Relaxed structures: Li2TaNbO6

In Li2TaNbO6, one Ta atom in 4 was replaced by Zr, Sn or Hf. All runs used one cell of 40 atoms, in which the atoms and the lattice relaxed.

Zr substituting for Ta in Li2TaNbO6 (R3), 1 in 4, spin-polarized, relaxed in r2SCAN:
{"group": "R3", "cell": {"a": 10.304, "c": 13.938}, "sites": [["Li", "3a", 0, 0, 0.2118], ["Li", "3a", 0, 0, 0.7175], ["Li", "9b", 0.0017, 0.4999, 0.7174], ["Li", "9b", 0.1661, 0.8314, 0.5486], ["Nb", "3a", 0, 0, 0.9974], ["Nb", "9b", 0.0047, 0.5007, 0.9983], ["O", "9b", 0.0221, 0.6715, 0.4335], ["O", "9b", 0.0223, 0.3512, 0.9297], ["O", "9b", 0.0247, 0.1813, 0.4304], ["O", "9b", 0.0251, 0.853, 0.9321], ["O", "9b", 0.1485, 0.4786, 0.432], ["O", "9b", 0.1502, 0.6727, 0.9316], ["O", "9b", 0.1615, 0.0191, 0.0983], ["O", "9b", 0.165, 0.1501, 0.604], ["Ta", "9b", 0.1667, 0.3338, 0.8318], ["Zr", "3a", 0, 0, 0.5047]]}

Sn substituting for Ta in Li2TaNbO6 (R3), 1 in 4, spin-polarized, relaxed in r2SCAN:
{"group": "R3", "cell": {"a": 10.279, "c": 13.907}, "sites": [["Li", "3a", 0, 0, 0.2131], ["Li", "3a", 0, 0, 0.7184], ["Li", "9b", 0.0001, 0.5005, 0.7182], ["Li", "9b", 0.1663, 0.8309, 0.5481], ["Nb", "3a", 0, 0, 0.9976], ["Nb", "9b", 0.0033, 0.5008, 0.9982], ["O", "9b", 0.021, 0.3513, 0.9301], ["O", "9b", 0.0219, 0.6702, 0.4326], ["O", "9b", 0.0223, 0.1775, 0.4304], ["O", "9b", 0.025, 0.8528, 0.9317], ["O", "9b", 0.1483, 0.4759, 0.4327], ["O", "9b", 0.1506, 0.6732, 0.9319], ["O", "9b", 0.161, 0.0175, 0.0985], ["O", "9b", 0.1637, 0.1492, 0.6016], ["Sn", "3a", 0, 0, 0.5076], ["Ta", "9b", 0.1668, 0.3344, 0.8318]]}

Sn substituting for Ta in Li2TaNbO6 (R3), 1 in 4, spin-polarized, relaxed in PBEsol:
{"group": "R3", "cell": {"a": 10.285, "c": 13.853}, "sites": [["Li", "3a", 0, 0, 0.2129], ["Li", "3a", 0, 0, 0.7175], ["Li", "9b", 0.0002, 0.5, 0.7188], ["Li", "9b", 0.1663, 0.8325, 0.5488], ["Nb", "3a", 0, 0, 0.9981], ["Nb", "9b", 0.0047, 0.5004, 0.9996], ["O", "9b", 0.0229, 0.6714, 0.432], ["O", "9b", 0.0229, 0.3513, 0.9302], ["O", "9b", 0.0234, 0.1792, 0.4305], ["O", "9b", 0.0248, 0.8527, 0.9314], ["O", "9b", 0.148, 0.4767, 0.4319], ["O", "9b", 0.1493, 0.6724, 0.9311], ["O", "9b", 0.161, 0.0187, 0.098], ["O", "9b", 0.1644, 0.1482, 0.6018], ["Sn", "3a", 0, 0, 0.5064], ["Ta", "9b", 0.1668, 0.833, 0.8325]]}

Hf substituting for Ta in Li2TaNbO6 (R3), 1 in 4, spin-polarized, relaxed in r2SCAN:
{"group": "R3", "cell": {"a": 10.295, "c": 13.931}, "sites": [["Hf", "3a", 0, 0, 0.5061], ["Li", "3a", 0, 0, 0.2124], ["Li", "3a", 0, 0, 0.7183], ["Li", "9b", 0.0008, 0.4996, 0.7175], ["Li", "9b", 0.1661, 0.831, 0.5485], ["Nb", "3a", 0, 0, 0.9975], ["Nb", "9b", 0.0041, 0.5008, 0.9982], ["O", "9b", 0.022, 0.671, 0.4331], ["O", "9b", 0.0221, 0.3513, 0.9299], ["O", "9b", 0.0247, 0.1794, 0.4303], ["O", "9b", 0.0251, 0.8529, 0.9319], ["O", "9b", 0.1484, 0.4776, 0.4322], ["O", "9b", 0.1502, 0.6729, 0.9316], ["O", "9b", 0.1613, 0.0184, 0.0983], ["O", "9b", 0.1645, 0.1497, 0.6032], ["Ta", "9b", 0.1667, 0.334, 0.8318]]}
